Relaxed structures: SnSi2

One point defect at a time was put into SnSi2: Sn-on-Si antisite (next to 3 Si and 1 Sn); Cu interstitial. The perfect cell has 36 atoms. Its lattice was held, and the atoms relaxed.

A neutral Sn-on-Si antisite (next to 3 Si and 1 Sn) in SnSi2 (C2/m), 36-atom cell, relaxed in PBE:
36
Lattice="6.8572 6.2012 -0.0438 -6.8572 6.2012 0.0438 -5.0546 0 10.6136" pbc="T T T"
Si -1.145 2.093 0.03
Si -1.24 6.201 0.016
Si -1.145 10.31 0.03
Sn 5.055 6.201 1.337
Sn -1.958 4.133 1.415
Sn -1.958 8.269 1.415
Sn 2.344 6.201 2.018
Si -4.503 4.177 2.06
Si -4.503 8.225 2.06
Si 1.953 3.983 3.336
Si -4.857 6.201 3.309
Si 1.953 8.42 3.336
Sn -0.588 4.111 3.908
Sn -0.588 8.291 3.908
Sn -7.396 6.201 3.957
Si -1.368 2.059 5.267
Si -1.333 6.201 5.258
Si -1.368 10.344 5.267
Si -3.724 2.087 5.4
Si -3.695 6.201 5.364
Si -3.724 10.315 5.4
Sn -4.492 4.147 6.738
Sn 2.34 6.201 6.667
Sn -4.492 8.255 6.738
Si -0.182 6.201 7.318
Si -7.044 4.138 7.359
Si -7.044 8.264 7.359
Si -0.528 4.135 8.552
Si -7.451 6.201 8.583
Si -0.528 8.267 8.552
Sn -3.069 4.126 9.172
Sn -9.981 6.201 9.227
Sn -3.069 8.277 9.172
Si -3.96 6.201 10.405
Si -3.845 2.083 10.556
Si -3.845 10.32 10.556

A neutral Cu interstitial in SnSi2 (C2/m), 36-atom cell, relaxed in PBE:
37
Lattice="6.8572 6.2012 -0.0438 -6.8572 6.2012 0.0438 -5.0546 0 10.6136" pbc="T T T"
Si 1.22 6.257 -0.005
Si -1.149 2.131 0.069
Si -1.144 6.257 0.076
Si -1.149 10.383 0.069
Cu -5.881 6.257 1.216
Sn -1.934 4.196 1.438
Sn 4.912 6.257 1.39
Sn -1.934 8.318 1.438
Si -4.476 4.183 2.095
Si 2.361 6.257 2.066
Si -4.476 8.331 2.095
Si 2.011 4.193 3.274
Si 2.011 8.321 3.274
Si -4.82 6.257 3.38
Sn -0.529 4.191 3.914
Sn -0.529 8.323 3.914
Sn -7.388 6.257 3.991
Si -1.317 2.135 5.287
Si -1.294 6.257 5.284
Si -1.317 10.379 5.287
Si -3.677 2.131 5.372
Si -3.65 6.257 5.431
Si -3.677 10.384 5.372
Sn -4.461 4.179 6.75
Sn 2.379 6.257 6.653
Sn -4.461 8.335 6.75
Si -0.141 6.257 7.342
Si -7.001 4.188 7.385
Si -7.001 8.326 7.385
Si -0.488 4.192 8.569
Si -7.335 6.257 8.618
Si -0.488 8.322 8.569
Sn -3.028 4.228 9.207
Sn -9.894 6.257 9.191
Sn -3.028 8.286 9.207
Si -3.833 2.151 10.564
Si -3.833 10.363 10.564
